Relaxed structures: La2Pt3Pd3

One point defect at a time was put into La2Pt3Pd3: Pd vacancy (next to 4 La, 4 Pd and 4 Pt); Pt vacancy (next to 4 La, 4 Pd and 4 Pt); N interstitial. The perfect cell has 32 atoms. Its lattice was held, and the atoms relaxed.

A neutral Pd vacancy (next to 4 La, 4 Pd and 4 Pt) in La2Pt3Pd3 (P-4m2), 32-atom cell, relaxed in LDA (VASP):
{"group": "I-4m2", "cell": {"a": 8.28, "c": 16.461}, "sites": [["La", "8g", 0.2497, 0.2497, 0], ["La", "8h", 0.2429, 0.2571, 0.25], ["Pd", "2d", 0, 0.5, 0.75], ["Pd", "4e", 0, 0, 0.2501], ["Pd", "8i", 0, 0.2505, 0.6269], ["Pd", "8i", 0, 0.2509, 0.124], ["Pt", "2a", 0, 0, 0], ["Pt", "2b", 0, 0, 0.5], ["Pt", "4f", 0, 0.5, 0], ["Pt", "8i", 0, 0.2492, 0.3765], ["Pt", "8i", 0, 0.2493, 0.8729]]}

A neutral Pt vacancy (next to 4 La, 4 Pd and 4 Pt) in La2Pt3Pd3 (P-4m2), 32-atom cell, relaxed in LDA (VASP):
{"group": "I-4m2", "cell": {"a": 8.28, "c": 16.461}, "sites": [["La", "8g", 0.2428, 0.2428, 0], ["La", "8h", 0.2496, 0.2504, 0.25], ["Pd", "2c", 0, 0.5, 0.25], ["Pd", "2d", 0, 0.5, 0.75], ["Pd", "4e", 0, 0, 0.2493], ["Pd", "8i", 0, 0.249, 0.6235], ["Pd", "8i", 0, 0.2499, 0.1269], ["Pt", "2b", 0, 0, 0.5], ["Pt", "4f", 0, 0.5, 0.5002], ["Pt", "8i", 0, 0.2506, 0.3767], ["Pt", "8i", 0, 0.2517, 0.8727]]}

A neutral N interstitial in La2Pt3Pd3 (P-4m2), 32-atom cell, relaxed in LDA (VASP):
33
Lattice="0 8.2798 0 -8.2798 0 0 4.1399 4.1399 8.2306" pbc="T T T"
Pt -4.084 2.036 2.022
Pt 0.008 2.021 2.029
Pd -6.096 3.914 1.961
Pd -2.057 4.064 2.028
Pt -4.064 6.175 2.033
Pt -0.223 6.247 1.958
Pd -6.185 8.285 2.039
Pd -2.048 8.291 2.019
N 1.216 5.351 2.864
La -4.103 4.09 4.104
Pd -2.06 6.17 4.121
La -4.08 8.271 4.073
La 0.018 8.254 4.101
Pd -6.175 10.297 4.107
Pd -2.076 10.281 4.095
La -0.06 3.997 4.178
Pd -6.088 6.253 4.281
Pt 2.095 4.082 6.144
Pd -4.071 6.193 6.141
Pd 0.011 6.174 6.139
Pt -2.034 8.248 6.149
Pt 2.122 8.275 6.134
Pt -2.078 4.093 6.179
Pd -4.108 10.314 6.155
Pd 0.022 10.279 6.176
La -4.107 4.145 8.176
Pt -2.019 6.176 8.183
Pt 2.101 6.181 8.166
La -4.108 8.238 8.187
La 0.063 8.248 8.178
Pt -2.026 10.323 8.178
Pt 2.097 10.338 8.173
La 0.028 12.389 8.206
